Computed properties of Cd6SeTe5 (R3)

Cd6SeTe5 was built from Zn6SeTe5 (R3; itself made from ZnTe by substitution) by replacing Zn by Cd.

How was it computed?
r2SCAN: meta-GGA DFT (our DFT code), gave the structure
HSE06: hybrid DFT (VASP), at the r2SCAN geometry
PBEsol: plane-wave DFT (our DFT code), relaxed for itself

Computing times, on virtual CPUs of a shared Intel Xeon server
Method | k-points | One run
r2SCAN (our DFT code) | 4×4×4 | 3 min on 2 CPUs
PBEsol (our DFT code) | 4×4×4 | 2.7 min on 1 CPU
r2SCAN+D3(BJ) (our DFT code) | 4×4×4 | 2.4 min on 1 CPU
DD-PBE0 (our DFT code) | 3×3×3 | 3.2 min on 4 CPUs
HSE06 (VASP) | 2×2×2 | not given
One run is the wall time to compute the 12-atom cell from scratch, at fixed geometry with those k-points, plus any analysis of its bands, orbitals and charges, which differs between methods. One run of DD-PBE0 (our DFT code) leaves out the run for its permittivity. Semilocal runs correct the energies, forces and stresses of HSE06 (VASP) for a coarse k-mesh, and a single run's time leaves them out.

Spin-orbit coupling is left out of the properties listed below, though the crystal holds Te. The HSE06 k-mesh is coarse, which can put its gap about 0.05 eV off.

Where are the atoms?
{"space_group": "R3 (No. 146, hexagonal axes)", "abc_angstrom": [7.936, 7.936, 22.529], "angles": [90, 90, 120], "sites": [["Cd", "3a", 0, 0, 0.9948], ["Cd", "9b", 0.3464, 0.3293, 0.1684], ["Cd", "3a", 0, 0, 0.6635], ["Cd", "3a", 0, 0, 0.3362], ["Se", "3a", 0, 0, 0.8754], ["Te", "9b", 0.333, 0.3287, 0.0421], ["Te", "3a", 0, 0, 0.5386], ["Te", "3a", 0, 0, 0.2101]]}

What does the calculation predict?
Property | r2SCAN | HSE06 | PBEsol
Band gap (eV) | 1.08 | 1.45 | 0.57
Formation energy (eV/atom) | −0.592 | n/a | −0.405
Volume per atom (Å³) | 34.13 | n/a | 33.09
Bulk modulus (GPa) | n/a | n/a | 42
Harmonic-mean electron mass (m_e) | 0.095 | 0.104 | 0.056
Harmonic-mean hole mass (m_e) | 0.25 | 0.28 | 0.16

In r2SCAN the gap is direct; the valence edge is mainly Te p; the conduction edge is mainly Cd s and Te s.

What is known of its stability?
At 0 K, r2SCAN finds no imaginary vibration at the zone centre.